Relaxed structures: KLaTi2O6

In KLaTi2O6, every La atom was replaced by Sc or Bi. Each began in the structure of KLaTi2O6, and the atoms and the lattice relaxed within its symmetry.

KLaTi2O6 (Fm-3m), unstable to distortion according to a learned potential, relaxed in r2SCAN (our DFT code):
{"group": "Fm-3m", "cell": {"a": 7.803}, "sites": [["K", "4a", 0, 0, 0], ["La", "4b", 0, 0, 0.5], ["O", "24d", 0, 0.25, 0.25], ["Ti", "8c", 0.25, 0.25, 0.25]]}

KScTi2O6 (Fm-3m), unstable to distortion according to a learned potential, relaxed in PBE (our DFT code):
{"group": "Fm-3m", "cell": {"a": 7.745}, "sites": [["K", "4a", 0, 0, 0], ["O", "24d", 0, 0.25, 0.25], ["Sc", "4b", 0, 0, 0.5], ["Ti", "8c", 0.25, 0.25, 0.25]]}

KScTi2O6 (Fm-3m), unstable to distortion according to a learned potential, relaxed in LDA (GPAW):
{"group": "Fm-3m", "cell": {"a": 7.598}, "sites": [["K", "4a", 0, 0, 0], ["O", "24d", 0, 0.25, 0.25], ["Sc", "4b", 0, 0, 0.5], ["Ti", "8c", 0.25, 0.25, 0.25]]}

KBiTi2O6 (Fm-3m), unstable to distortion according to a learned potential, relaxed in LDA (GPAW):
{"group": "Fm-3m", "cell": {"a": 7.695}, "sites": [["Bi", "4b", 0, 0, 0.5], ["K", "4a", 0, 0, 0], ["O", "24d", 0, 0.25, 0.25], ["Ti", "8c", 0.25, 0.25, 0.25]]}
